Relaxed structures from a DFT study of C on O's site in YOF (R-3m)

They can include metastable forms and reference structures, such as a clean host or a free molecule. Learned potentials proposed many of the starting structures, and made any amorphous part.

A periodic cell (CF44O43Y44, charge +3, atomic moments summing to 0.7 μB), relaxed in r2SCAN:
132
Lattice="-1.8981 -1.0959 12.5995 -11.3886 2.1917 -6.2998 3.7962 -10.9587 -6.2998" pbc="T T T"
C -7.616 -8.018 -9.711
O -6.431 -7.722 -8.98
O -7.592 -4.36 -8.641
Y -5.739 -5.408 -8.066
Y -3.625 -8.873 -8.011
Y -7.579 -9.035 -7.565
F -4.132 -6.806 -7.267
F -1.871 -9.892 -7.006
F -9.465 -3.298 -7.008
F -7.561 -6.638 -6.892
F -0.033 -8.755 -5.672
F -2.019 -5.58 -5.733
F -3.713 -8.764 -5.601
F -9.492 -5.465 -5.645
F -5.64 -5.468 -5.638
F -7.578 -2.178 -5.621
F -9.678 1.213 -5.487
F -7.575 -8.836 -5.418
Y 1.814 -9.745 -4.798
Y -3.79 -6.582 -4.564
Y -0.015 -6.557 -4.598
Y -9.462 -3.31 -4.582
Y -5.672 -3.288 -4.568
Y -5.647 -9.888 -4.486
Y -1.893 -9.857 -4.534
Y -7.559 -6.542 -4.546
Y -7.592 -0.013 -4.55
O -5.664 -7.676 -4.017
O -1.866 -7.675 -4.002
O 1.873 -7.666 -4.045
O -7.563 -4.377 -4.011
O -3.777 -4.39 -4.009
O -9.488 -1.105 -4.013
O -5.7 -1.095 -4.004
O 2.6 -9.913 -2.636
O -5.683 -9.873 -2.275
O -1.917 -9.881 -2.259
O -7.56 -6.56 -2.291
O -3.762 -6.579 -2.316
O 0.032 -6.57 -2.29
O -9.455 -3.286 -2.306
O -5.652 -3.285 -2.282
O -1.89 -3.292 -2.298
O -11.373 0.007 -2.265
O -7.571 -0.04 -2.291
O -3.786 -0.008 -2.297
Y -5.653 -7.656 -1.767
Y -1.876 -7.664 -1.759
Y -9.463 -7.641 -1.794
Y 1.949 -7.593 -1.768
Y -0.007 -4.384 -1.759
Y -7.556 -4.379 -1.727
Y -3.769 -4.392 -1.736
Y -9.445 -1.163 -1.735
Y -5.653 -1.128 -1.727
Y -1.895 -1.12 -1.742
F 0.301 -8.953 -0.926
F -7.558 -8.773 -0.761
F -3.78 -8.755 -0.679
F -5.657 -5.48 -0.691
F -1.888 -5.489 -0.685
F -9.477 -5.447 -0.719
F -7.562 -2.188 -0.663
F 0.008 -2.212 -0.672
F -9.378 1.223 -0.678
F -3.713 -2.151 -0.625
F -9.471 -7.63 0.547
F -5.664 -7.657 0.635
F -1.771 -7.736 0.601
F -9.494 -1.031 0.645
F -0.038 -10.96 0.698
F -7.57 -4.386 0.685
F -3.778 -4.357 0.698
F 0.019 -4.375 0.685
F -5.632 -1.068 0.725
F -1.724 -0.993 0.8
Y -7.493 -8.645 1.496
Y -3.775 -8.774 1.713
Y 0.032 -8.77 1.717
Y -1.875 -5.505 1.702
Y -9.48 -5.444 1.681
Y -5.657 -5.446 1.718
Y 0.01 -2.296 1.734
Y -11.394 -2.195 1.713
Y -7.579 -2.185 1.742
Y -3.779 -2.184 1.754
O -3.766 -6.601 2.242
O -1.899 -9.858 2.268
O 1.919 -9.857 2.261
O -5.753 -9.793 2.349
O -7.55 -6.566 2.266
O 0.018 -6.571 2.279
O -9.481 -3.266 2.264
O -5.681 -3.275 2.3
O -1.881 -3.3 2.29
O -11.386 -0.025 2.315
O -7.569 -0.008 2.313
O -3.713 0.076 2.372
O -3.759 -8.778 4.007
O 0.024 -8.762 3.967
O -5.686 -5.498 4.01
O -1.903 -5.495 3.981
O -11.405 -2.212 3.984
O -7.608 -2.187 4.034
O -3.803 -2.223 4.019
Y -1.861 -9.855 4.511
Y -3.776 -6.587 4.522
Y 0.02 -6.578 4.545
Y -11.408 -0.024 4.547
Y -1.92 -3.356 4.56
Y -9.505 -3.255 4.556
Y -5.715 -3.32 4.571
Y -3.934 -0.097 4.605
Y -7.614 -0.004 4.596
F -0.011 -10.949 5.549
F -1.865 -7.662 5.596
F -7.616 -4.411 5.577
F -3.777 -4.411 5.612
F 0.004 -4.39 5.584
F -5.714 -1.11 5.621
F -1.974 -0.995 5.623
F -9.59 -1.059 5.668
F -1.885 -3.232 6.945
F 0.019 -6.572 6.975
F -5.705 -3.296 6.965
F -7.639 0.005 7.006
Y -3.816 -4.383 8.016
Y -5.706 -1.105 8.049
Y -1.934 -1.119 8.103
O -1.934 -5.488 8.533
O -3.81 -2.211 8.6
O -1.91 -1.096 10.32

A periodic cell (CF44O43Y44, charge +6), relaxed in r2SCAN:
132
Lattice="-1.8981 -1.0959 12.5995 -11.3886 2.1917 -6.2998 3.7962 -10.9587 -6.2998" pbc="T T T"
O -7.657 -8.795 -10.794
O -7.618 -4.323 -8.643
F -5.737 -7.683 -8.409
Y -5.792 -5.302 -8.062
Y -3.701 -8.933 -8.044
Y -7.467 -8.675 -7.272
F -7.728 -6.562 -7.021
F -9.478 -3.244 -7.016
F -1.967 -9.897 -6.94
F -5.538 -5.748 -5.85
F -3.958 -8.498 -5.828
F -2.138 -5.635 -5.785
F -0.106 -8.726 -5.702
F -9.502 -5.431 -5.616
F -7.651 -2.165 -5.567
F -9.494 1.045 -5.643
F -7.572 -8.742 -5.227
Y 1.697 -9.69 -4.884
Y -0.091 -6.545 -4.608
Y -7.61 -0.03 -4.583
Y -1.893 -9.876 -4.517
Y -3.822 -6.575 -4.463
Y -9.458 -3.329 -4.536
Y -5.686 -3.249 -4.54
Y -5.657 -9.896 -4.42
Y -7.59 -6.524 -4.416
O -1.922 -7.705 -3.997
O 1.818 -7.689 -4
O -7.538 -4.391 -4.004
O -3.842 -4.396 -4.003
O -5.706 -1.098 -4.002
O -5.689 -7.669 -3.926
O -9.595 -1.102 -3.911
O 2.548 -10.365 -2.724
O -11.514 0.839 -2.717
O -3.781 -6.577 -2.25
O -0.046 -6.544 -2.305
O -5.691 -3.288 -2.27
O -1.938 -3.281 -2.323
O -7.556 -0.047 -2.309
O -3.829 0.032 -2.286
O -5.695 -9.88 -2.235
O -1.911 -9.877 -2.224
O -7.588 -6.566 -2.227
O -9.427 -3.328 -2.247
Y -0.069 -4.372 -1.829
Y -1.959 -1.107 -1.757
Y -5.667 -7.665 -1.709
Y -1.921 -7.664 -1.726
Y -9.511 -7.65 -1.749
Y 1.855 -7.426 -1.725
Y -7.533 -4.406 -1.671
Y -3.801 -4.378 -1.707
Y -9.299 -1.24 -1.669
Y -5.639 -1.131 -1.714
F 0.436 -8.986 -0.983
F -0.033 -2.226 -0.768
F -7.598 -8.767 -0.696
F -9.513 -5.491 -0.669
F -1.922 -5.463 -0.674
F -3.805 -2.198 -0.676
F -9.566 0.994 -0.71
F -3.798 -8.756 -0.64
F -5.658 -5.479 -0.627
F -7.525 -2.195 -0.633
F -1.744 -7.728 0.597
F 0.032 -4.472 0.596
F -0.026 -10.943 0.687
F -9.529 -7.65 0.67
F -5.691 -7.664 0.689
F -7.593 -4.42 0.726
F -9.46 -1.107 0.703
F -1.958 -1.098 0.654
F -3.755 -4.339 0.758
F -5.628 -1.093 0.773
Y 0.038 -2.436 1.421
Y -7.486 -8.689 1.506
Y -3.808 -8.768 1.724
Y -5.663 -5.475 1.748
Y -1.867 -5.503 1.71
Y -9.515 -5.431 1.684
Y -11.41 -2.167 1.722
Y -3.785 -2.195 1.739
Y 0.011 -8.761 1.75
Y -7.575 -2.198 1.769
O -5.804 -9.832 2.33
O -1.949 -9.828 2.287
O 1.887 -9.838 2.311
O -7.614 -6.659 2.317
O -3.748 -6.594 2.259
O 0.022 -6.559 2.308
O -9.5 -3.264 2.283
O -5.684 -3.332 2.338
O -1.78 -3.269 2.343
O -11.398 -0.004 2.294
O -7.569 0.038 2.306
O -3.724 0.107 2.372
C -0.5 -0.275 2.973
O -0.028 -8.753 3.99
O -1.883 -5.461 4.019
O -11.442 -2.196 3.955
O -7.59 -2.185 4.022
O -3.816 -2.201 4.017
O -3.906 -8.742 4.071
O -5.713 -5.584 4.078
Y -1.938 -9.831 4.51
Y 0.019 -6.598 4.55
Y -3.716 -6.549 4.527
Y -9.525 -3.213 4.546
Y -11.408 -0.016 4.539
Y -2.031 -3.35 4.596
Y -5.737 -3.313 4.59
Y -3.943 -0.084 4.624
Y -7.608 -0.006 4.622
F 0.018 -3.914 5.352
F -0.055 -10.918 5.53
F -1.891 -7.641 5.601
F -7.661 -4.399 5.63
F -3.803 -4.404 5.591
F -9.521 -1.12 5.608
F -5.718 -1.118 5.633
F -1.777 -0.992 5.68
F 0.005 -6.453 6.913
F -5.723 -3.3 6.964
F -1.938 -3.256 6.961
F -7.666 0.004 7.02
Y -3.875 -4.371 8.016
Y -5.739 -1.084 8.044
Y -1.978 -1.124 8.137
O -1.985 -5.493 8.497
O -3.858 -2.193 8.591
O -1.934 -1.099 10.345

A periodic cell (CF44O43Y44, charge +5, atomic moments summing to 0.8 μB), relaxed in r2SCAN:
132
Lattice="-1.8981 -1.0959 12.5995 -11.3886 2.1917 -6.2998 3.7962 -10.9587 -6.2998" pbc="T T T"
O -7.657 -8.798 -10.792
C -7.944 -8.958 -9.51
O -7.622 -4.331 -8.617
F -5.538 -7.589 -8.081
Y -3.679 -8.957 -7.999
Y -5.786 -5.299 -8.009
Y -7.466 -8.69 -7.321
F -7.713 -6.557 -6.976
F -9.483 -3.271 -7.001
F -1.922 -9.926 -6.933
F -5.549 -5.674 -5.758
F -2.135 -5.633 -5.765
F -0.075 -8.73 -5.672
F -3.876 -8.596 -5.735
F -9.511 -5.449 -5.595
F -7.665 -2.179 -5.55
F -9.481 1.017 -5.635
F -7.55 -8.753 -5.23
Y 1.72 -9.769 -4.823
Y -0.069 -6.572 -4.585
Y -7.622 -0.048 -4.56
Y -1.915 -9.875 -4.515
Y -9.475 -3.329 -4.529
Y -5.684 -3.28 -4.524
Y -3.809 -6.591 -4.43
Y -7.593 -6.547 -4.414
O -1.91 -7.705 -3.971
O 1.829 -7.715 -3.973
O -7.549 -4.405 -3.988
O -3.826 -4.406 -3.973
O -5.704 -1.122 -3.995
O -5.678 -7.679 -3.908
O -9.603 -1.103 -3.893
O 2.416 -10.386 -2.683
O -11.638 0.728 -2.687
O -0.03 -6.556 -2.284
O -5.693 -3.316 -2.256
O -1.929 -3.294 -2.304
O -7.547 -0.08 -2.284
O -3.822 0.011 -2.282
O -5.696 -9.895 -2.219
O -1.901 -9.894 -2.217
O -7.591 -6.591 -2.221
O -3.774 -6.597 -2.217
O -9.437 -3.339 -2.248
Y -0.059 -4.387 -1.795
Y -9.516 -7.667 -1.732
Y -5.67 -7.684 -1.684
Y -1.899 -7.689 -1.705
Y 1.864 -7.476 -1.714
Y -7.55 -4.422 -1.668
Y -3.796 -4.394 -1.687
Y -9.322 -1.239 -1.665
Y -5.635 -1.158 -1.706
Y -1.95 -1.12 -1.746
F 0.34 -8.945 -0.926
F -7.603 -8.789 -0.674
F -9.513 -5.499 -0.67
F -1.909 -5.476 -0.658
F -3.811 -2.221 -0.673
F -0.035 -2.226 -0.74
F -9.544 0.976 -0.69
F -3.799 -8.777 -0.62
F -5.679 -5.508 -0.62
F -7.554 -2.238 -0.628
F -1.777 -7.736 0.627
F 0.03 -4.455 0.629
F -0.037 -10.948 0.699
F -5.71 -7.695 0.717
F -9.54 -7.64 0.663
F -3.795 -4.381 0.746
F -9.465 -1.12 0.72
F -1.986 -1.133 0.658
F -7.595 -4.461 0.762
F -5.67 -1.136 0.76
Y -7.536 -8.739 1.538
Y -0.013 -2.391 1.482
Y -9.519 -5.469 1.711
Y -1.878 -5.514 1.719
Y -11.414 -2.185 1.733
Y -3.805 -2.215 1.737
Y -3.827 -8.787 1.754
Y 0.003 -8.776 1.759
Y -5.683 -5.507 1.771
Y -7.581 -2.218 1.784
Y -9.458 1.05 1.89
O 1.88 -9.85 2.32
O -1.956 -9.843 2.308
O -3.763 -6.612 2.281
O 0.01 -6.575 2.316
O -9.505 -3.286 2.295
O -1.843 -3.319 2.31
O -11.396 -0.021 2.314
O -7.576 0.012 2.328
O -3.791 0.065 2.338
O -5.831 -9.853 2.38
O -7.633 -6.709 2.372
O -5.688 -3.354 2.355
O -0.026 -8.764 4.007
O -1.876 -5.456 4.025
O -11.443 -2.209 3.974
O -7.589 -2.202 4.035
O -3.808 -2.201 4.02
O -3.894 -8.756 4.096
O -5.712 -5.582 4.105
Y -1.924 -9.85 4.537
Y -3.703 -6.543 4.544
Y 0.014 -6.594 4.559
Y -5.721 -3.31 4.605
Y -1.991 -3.311 4.566
Y -9.528 -3.225 4.56
Y -3.885 -0.08 4.597
Y -11.413 -0.031 4.558
Y -7.597 -0.021 4.635
F 0.018 -4.009 5.389
F -0.054 -10.947 5.557
F -1.895 -7.646 5.611
F -3.778 -4.392 5.595
F -9.512 -1.134 5.621
F -5.7 -1.123 5.641
F -7.661 -4.381 5.654
F -1.79 -1.003 5.747
F -0.005 -6.495 6.939
F -5.714 -3.32 6.979
F -1.919 -3.276 6.969
F -7.674 -0.009 7.045
Y -3.861 -4.383 8.028
Y -5.733 -1.097 8.054
Y -1.965 -1.129 8.136
O -1.979 -5.508 8.521
O -3.846 -2.205 8.6
O -1.93 -1.111 10.353

A periodic cell (CF22O21Y22, charge +4), relaxed in r2SCAN:
66
Lattice="7.5924 -6.5752 0 -7.5924 -2.1917 6.2998 -1.8981 -7.6711 -6.2998" pbc="T T T"
F -0.025 -8.819 -5.701
Y 3.643 -13.095 -4.631
Y 1.815 -9.868 -4.528
O 3.72 -10.992 -4.028
O -0.097 -10.965 -3.887
O 1.8 -7.647 -3.923
C -1.28 -7.873 -3.491
O -1.784 -8.901 -2.857
O -0.627 -7.007 -2.717
O -5.706 -9.886 -2.283
O 1.925 -9.903 -2.251
O 5.662 -9.895 -2.348
O -3.718 -6.63 -2.31
O 0.009 -13.182 -2.238
O 3.773 -6.656 -2.224
Y -5.686 -7.704 -1.796
Y -0.021 -4.298 -1.813
Y 3.816 -10.976 -1.746
Y 5.688 -7.679 -1.737
Y -3.982 -11.082 -1.626
Y 0.133 -11.052 -1.649
Y 1.977 -7.803 -1.648
Y -2.14 -7.538 -1.127
F 1.562 -5.684 -0.991
F -1.925 -11.71 -0.866
F -7.579 -8.772 -0.769
F -0.065 -2.259 -0.761
F -5.741 -12.103 -0.66
F 1.955 -12.087 -0.696
F -3.695 -8.963 -0.657
F -0.164 -8.759 -0.655
F 3.855 -8.796 -0.623
F -1.787 -5.453 -0.632
F -5.564 -7.726 0.581
F 0.062 -4.443 0.648
F -1.905 -14.298 0.694
F 0.018 -11.022 0.701
F 1.884 -7.68 0.681
F -3.708 -4.418 0.725
F 3.618 -4.442 0.666
F -3.881 -11.015 0.768
F 5.875 -7.608 0.821
F -1.949 -7.666 0.991
Y -7.426 -8.673 1.429
Y 0.011 -2.393 1.486
Y -1.93 -12.061 1.724
Y -5.649 -5.471 1.741
Y 0.024 -8.81 1.787
Y 3.839 -8.789 1.759
Y 1.847 -5.525 1.805
Y -3.832 -8.839 1.866
Y -1.917 -5.48 1.888
O -1.902 -9.911 2.308
O 1.935 -9.868 2.272
O -7.542 -6.656 2.276
O -0.013 -6.586 2.346
O 3.779 -6.588 2.279
O -3.84 -6.615 2.352
O -1.78 -3.3 2.425
O -0.014 -8.787 4.033
O -5.728 -5.469 4.018
O -1.962 -5.54 4.102
Y -5.706 -3.299 4.529
Y -3.876 -6.641 4.584
Y -0.038 -6.621 4.571
F -1.96 -7.701 5.655

A periodic cell (CF44O43Y44, charge +6), relaxed in r2SCAN:
132
Lattice="-1.8981 -1.0959 12.5995 -11.3886 2.1917 -6.2998 3.7962 -10.9587 -6.2998" pbc="T T T"
C -8.659 -5.993 -9.653
O -7.946 -5.128 -9.012
O -5.789 -7.718 -8.718
Y -5.581 -5.564 -8.057
Y -3.735 -8.775 -8.034
Y -7.437 -8.784 -7.773
F -1.88 -9.847 -6.961
F -3.855 -6.622 -7.038
F -9.251 -3.291 -6.985
F -7.745 -6.566 -6.875
F -5.693 -5.432 -5.683
F -7.573 -8.792 -5.565
F -3.779 -8.747 -5.6
F -0.025 -8.741 -5.615
F -1.93 -5.496 -5.649
F -7.499 -2.133 -5.599
F -9.539 -5.434 -5.361
F -9.813 1.274 -5.279
Y 1.616 -10.022 -4.97
Y -3.812 -6.55 -4.574
Y -0.1 -6.469 -4.64
Y -5.683 -9.849 -4.509
Y -1.956 -9.821 -4.544
Y -7.546 -6.566 -4.484
Y -5.69 -3.271 -4.5
Y -7.552 0.007 -4.492
O 2.114 -7.788 -4.408
Y -9.44 -3.285 -4.412
O -5.679 -7.647 -4.004
O -1.868 -7.616 -4.003
O -7.553 -4.371 -3.972
O -3.798 -4.376 -4.01
O -9.454 -1.139 -3.949
O -5.699 -1.084 -3.948
O 2.496 -9.361 -2.868
O -11.396 0.223 -2.427
O -5.707 -9.838 -2.27
O -1.922 -9.824 -2.265
O -7.576 -6.564 -2.265
O -3.771 -6.56 -2.301
O 0.166 -6.616 -2.331
O -5.647 -3.267 -2.252
O -1.886 -3.3 -2.324
O -7.588 0.031 -2.255
O -3.796 0.001 -2.287
O -9.453 -3.306 -2.183
Y -9.468 -7.695 -1.783
Y -1.929 -7.637 -1.753
Y -0.017 -4.328 -1.797
Y -1.92 -1.137 -1.821
Y -5.666 -7.638 -1.732
Y -7.51 -4.368 -1.727
Y -3.768 -4.381 -1.728
Y -9.443 -1.083 -1.685
Y -5.673 -1.08 -1.686
Y 1.713 -7.526 -1.163
F 0.179 -8.95 -0.736
F -7.573 -8.744 -0.688
F -3.773 -8.715 -0.668
F -5.669 -5.474 -0.671
F -1.823 -5.493 -0.72
F 0.012 -2.229 -0.686
F -7.563 -2.103 -0.654
F -9.453 -5.638 -0.624
F -3.709 -2.13 -0.612
F -9.469 1.101 -0.636
F -1.755 -7.71 0.627
F 0.12 -4.48 0.629
F -7.518 -4.245 0.622
F -0.037 -10.986 0.725
F -5.641 -7.632 0.687
F -3.765 -4.374 0.681
F -9.488 -1.111 0.744
F -5.638 -1.054 0.768
F -1.7 -1.096 0.807
F -9.506 -8.43 0.977
Y -9.274 -5.196 1.501
Y -7.371 -8.669 1.644
Y -3.746 -8.761 1.719
Y -1.869 -5.534 1.722
Y -5.607 -5.446 1.716
Y 0.043 -2.446 1.656
Y -11.397 -2.124 1.721
Y -0.024 -8.802 1.844
Y -3.8 -2.257 1.758
Y -7.545 -2.09 1.775
O -7.589 -6.471 2.224
O -1.911 -9.87 2.304
O 1.916 -9.867 2.303
O -5.625 -9.843 2.287
O -3.747 -6.578 2.272
O -1.875 -3.353 2.271
O -5.7 -3.28 2.314
O -11.407 0.028 2.304
O -7.586 0.051 2.325
O 0.012 -6.562 2.352
O -9.438 -3.29 2.418
O -3.762 0.006 2.394
O 0.003 -8.768 4.047
O -3.786 -8.742 4.013
O -5.679 -5.513 4.013
O -1.886 -5.469 4.025
O -3.81 -2.241 4.03
O -11.425 -2.141 3.984
O -7.592 -2.083 4.082
Y -1.935 -9.855 4.526
Y -1.891 -3.304 4.528
Y -11.442 0.066 4.536
Y -3.762 -6.566 4.556
Y -0.01 -6.562 4.58
Y -5.721 -3.324 4.56
Y -4.007 -0.13 4.647
Y -7.616 0.091 4.618
Y -9.5 -2.975 4.667
F -8.028 -4.593 5.161
F -1.927 -0.625 5.396
F -0.035 -10.981 5.494
F -3.792 -4.376 5.617
F 0.007 -4.279 5.568
F -5.71 -1.125 5.638
F -1.868 -7.652 5.653
F -9.672 -0.962 5.733
F -5.874 -3.376 6.875
F -1.876 -3.118 6.871
F 0.074 -6.521 7.014
F -7.594 -0.015 6.977
Y -3.852 -4.375 7.975
Y -1.938 -1.085 8.038
Y -5.737 -1.103 8.053
O -1.924 -5.442 8.523
O -3.846 -2.23 8.543
O -1.942 -1.104 10.279

A periodic cell (CF22O21Y22, charge +6), relaxed in r2SCAN:
66
Lattice="7.5924 -6.5752 0 -7.5924 -2.1917 6.2998 -1.8981 -7.6711 -6.2998" pbc="T T T"
F -0.257 -8.597 -5.406
Y 3.448 -13.168 -5.096
Y 1.668 -9.643 -4.605
O 1.951 -14.185 -4.004
O 0.056 -10.993 -3.99
O 1.774 -7.539 -3.934
O 4.377 -11.702 -3.561
O -1.574 -6.677 -3.282
C -2.742 -6.223 -3.048
O 2.119 -9.878 -2.41
O -1.774 -9.762 -2.385
O -5.601 -9.833 -2.265
O 5.674 -9.79 -2.328
O -3.543 -6.948 -2.341
O 0.059 -13.162 -2.245
Y -3.718 -10.945 -1.757
Y 0.122 -11.009 -1.734
Y 2.101 -7.773 -1.683
Y -5.7 -7.705 -1.721
Y -0.05 -4.226 -1.742
F 0.356 -6.433 -1.562
Y 3.877 -10.739 -1.439
Y -1.679 -7.926 -1.302
F 2.117 -12.079 -0.81
F -1.853 -11.947 -0.674
F 0.21 -8.883 -0.654
F -7.507 -8.767 -0.733
F -1.948 -5.522 -0.735
F 0.001 -2.194 -0.689
F -5.725 -11.938 -0.605
F 3.972 -8.662 -0.558
F -3.605 -8.944 -0.505
F 3.571 -4.474 0.458
F -1.953 -14.356 0.604
F -5.597 -7.628 0.619
F 1.99 -7.506 0.623
F 0.158 -4.469 0.584
F 0.134 -11.024 0.682
F -1.783 -7.669 0.84
F -3.748 -4.327 0.77
F -1.571 -0.921 0.848
F -3.825 -11.448 1.102
Y -7.463 -8.569 1.481
Y -1.731 -11.982 1.686
Y -1.837 -5.489 1.742
Y -5.621 -5.448 1.749
Y 0.042 -2.399 1.676
Y 3.861 -8.763 1.825
Y -3.776 -8.746 1.817
Y 0.113 -8.749 1.797
Y 1.879 -5.509 1.834
O -3.744 -6.565 2.25
O -1.836 -9.84 2.259
O 1.987 -9.837 2.329
O -7.523 -6.583 2.325
O 0.041 -6.562 2.331
O -1.827 -3.297 2.275
O 0.074 -8.751 4.022
O -1.859 -5.412 4.004
O -3.814 -8.715 4.07
O -5.683 -5.51 4.052
Y -3.731 -6.452 4.44
Y -1.805 -9.809 4.486
Y 0.03 -6.542 4.55
Y -5.654 -3.275 4.562
F -1.917 -7.637 5.393

A periodic cell (CF44O43Y44, charge +6), relaxed in r2SCAN:
132
Lattice="-1.8981 -1.0959 12.5995 -11.3886 2.1917 -6.2998 3.7962 -10.9587 -6.2998" pbc="T T T"
O -7.793 -8.051 -9.797
O -7.697 -4.303 -8.589
F -5.568 -7.667 -8.372
Y -3.669 -8.95 -8.014
Y -5.816 -5.316 -8.005
Y -7.489 -9.019 -7.654
F -7.542 -6.604 -7.02
F -1.83 -9.862 -6.923
F -9.54 -3.202 -6.91
F -3.772 -8.534 -5.753
F -5.486 -5.658 -5.773
F -2.151 -5.663 -5.776
F 0.087 -8.623 -5.605
F -7.582 -2.215 -5.61
F -7.557 -8.801 -5.505
F -9.44 -5.477 -5.549
F -9.911 1.271 -5.332
Y 1.676 -10.015 -5.153
Y -0.249 -6.467 -4.668
Y -1.923 -9.869 -4.524
Y -7.558 -6.601 -4.507
Y -9.423 -3.33 -4.502
Y -5.67 -3.285 -4.536
Y -7.576 -0.065 -4.536
Y -3.836 -6.592 -4.423
O -1.931 -7.704 -3.954
O -7.504 -4.436 -4.006
O -3.802 -4.403 -3.982
O -9.466 -1.159 -3.981
O -5.709 -1.128 -3.989
O -5.693 -7.709 -3.945
O 2.363 -8.36 -3.587
C 2.692 -9.448 -3.002
O 0.113 -6.592 -2.432
O -1.89 -9.905 -2.266
O -7.584 -6.601 -2.265
O -9.437 -3.338 -2.265
O -1.916 -3.307 -2.329
O -7.555 -0.072 -2.251
O -11.343 0.031 -2.317
O -3.834 -0.014 -2.321
O -5.709 -9.901 -2.245
O -3.787 -6.596 -2.22
O -5.653 -3.304 -2.238
O 2.003 -9.856 -1.999
Y -9.48 -7.664 -1.794
Y -0.034 -4.37 -1.806
Y -1.913 -1.161 -1.83
Y -5.687 -7.691 -1.699
Y -1.89 -7.696 -1.699
Y -7.536 -4.416 -1.7
Y -3.783 -4.404 -1.694
Y -9.432 -1.2 -1.696
Y -5.647 -1.155 -1.693
Y 1.834 -7.422 -1.433
F -7.566 -8.8 -0.654
F -3.788 -8.779 -0.66
F 0.044 -8.734 -0.696
F -1.825 -5.517 -0.727
F 0.025 -2.285 -0.705
F -9.488 -5.495 -0.641
F -5.694 -5.516 -0.63
F -7.574 -2.228 -0.627
F -3.696 -2.137 -0.599
F -9.403 1.075 -0.639
F -9.605 -7.824 0.57
F -0.022 -10.958 0.67
F -5.712 -7.681 0.725
F -1.888 -7.692 0.69
F -0.008 -4.45 0.704
F -7.572 -4.427 0.742
F -3.791 -4.391 0.701
F -9.508 -1.081 0.689
F -1.643 -1.086 0.717
F -5.66 -1.102 0.76
Y -7.505 -8.697 1.605
Y -3.826 -8.769 1.72
Y -0.015 -8.787 1.745
Y -1.882 -5.531 1.702
Y -9.387 -5.394 1.703
Y 0.011 -2.467 1.69
Y -11.413 -2.168 1.718
Y -5.671 -5.489 1.762
Y -3.827 -2.264 1.773
Y -7.589 -2.171 1.75
Y -9.492 1.063 1.832
O -5.786 -9.879 2.328
O -1.959 -9.852 2.278
O 1.908 -9.871 2.267
O -3.79 -6.583 2.273
O 0.034 -6.601 2.301
O -9.49 -3.27 2.251
O -1.919 -3.317 2.308
O -11.404 -0.014 2.309
O -7.583 0.045 2.288
O -3.688 0.041 2.296
O -7.639 -6.64 2.352
O -5.702 -3.333 2.351
O -11.43 -2.217 3.949
O -0.015 -8.788 3.998
O -1.857 -5.473 3.971
O -7.632 -2.166 4.038
O -3.818 -2.196 4.04
O -3.891 -8.735 4.056
O -5.728 -5.584 4.094
Y -1.949 -9.836 4.467
Y 0.026 -6.619 4.537
Y -3.718 -6.523 4.505
Y -5.728 -3.311 4.604
Y -1.913 -3.325 4.578
Y -9.533 -3.202 4.577
Y -3.91 -0.075 4.641
Y -11.439 -0.021 4.552
Y -7.619 0.001 4.61
F -0.103 -11.005 5.358
F -1.916 -7.609 5.58
F -7.644 -4.394 5.611
F -3.774 -4.415 5.6
F -5.72 -1.114 5.624
F -1.858 -1.085 5.623
F 0.011 -4.507 5.656
F -9.68 -1.06 5.724
F -5.727 -3.308 6.963
F -1.889 -3.256 6.952
F -7.655 -0.016 7
F -0.045 -7.041 7.274
Y -3.869 -4.349 7.987
Y -5.745 -1.106 8.033
Y -1.935 -1.118 8.068
O -2.001 -5.468 8.473
O -3.832 -2.201 8.559
O -1.918 -1.114 10.314

A periodic cell (CF22O21Y22, charge +6), relaxed in r2SCAN:
66
Lattice="7.5924 -6.5752 0 -7.5924 -2.1917 6.2998 -1.8981 -7.6711 -6.2998" pbc="T T T"
F -0.253 -8.583 -5.703
Y 3.568 -13.078 -4.729
Y 1.805 -10.031 -4.57
O 3.734 -10.969 -4.113
O -0.077 -11.002 -3.922
O 0.998 -7.964 -3.632
O -1.155 -8.614 -3.167
C -0.175 -7.796 -3.129
O -0.403 -6.597 -2.655
O 5.683 -9.895 -2.427
O -3.707 -6.642 -2.442
O -0.02 -13.155 -2.274
O -5.7 -9.881 -2.256
O 2.001 -9.927 -2.228
Y -5.697 -7.689 -1.865
Y -0.003 -4.307 -1.862
Y 3.876 -11 -1.8
Y 5.71 -7.687 -1.845
Y 0.164 -11.082 -1.659
Y -4.05 -11.128 -1.585
Y 2.128 -7.86 -1.439
Y -2.09 -7.503 -1.359
F -0.03 -15.277 -0.92
F 1.691 -5.668 -0.925
F -1.976 -11.718 -0.769
F -3.472 -9.041 -0.797
F -0.068 -8.65 -0.792
F -0.096 -2.261 -0.796
F 1.995 -12.197 -0.69
F -1.852 -5.442 -0.69
F -5.864 -12.109 -0.619
F 4.014 -8.694 -0.564
F -5.526 -8.029 0.544
F -1.98 -14.383 0.642
F 0.092 -10.895 0.614
F 0.03 -4.447 0.585
F 3.603 -4.439 0.631
F 1.917 -7.707 0.74
F -3.695 -4.331 0.692
F -1.891 -7.613 0.806
F -4.191 -10.802 0.899
F -1.545 -0.922 0.975
Y -7.537 -8.435 1.199
Y 0.04 -2.411 1.454
Y -1.948 -12.01 1.659
Y 0.053 -8.78 1.733
Y -3.644 -8.724 1.693
Y -5.619 -5.361 1.686
Y 1.812 -5.532 1.756
Y -1.915 -5.438 1.817
Y -3.698 -2.214 1.808
O -7.558 -6.538 2.098
O -1.858 -9.882 2.203
O -3.831 -6.584 2.249
O 3.751 -6.586 2.243
O 1.964 -9.828 2.283
O -0.049 -6.567 2.296
O -1.708 -3.252 2.495
O -3.919 -8.933 3.84
O -5.745 -5.479 3.948
O -0.036 -8.774 3.969
O -2.021 -5.549 4.067
Y -3.927 -6.668 4.496
Y -0.092 -6.609 4.485
Y -5.743 -3.29 4.516
F -2.082 -7.788 5.55
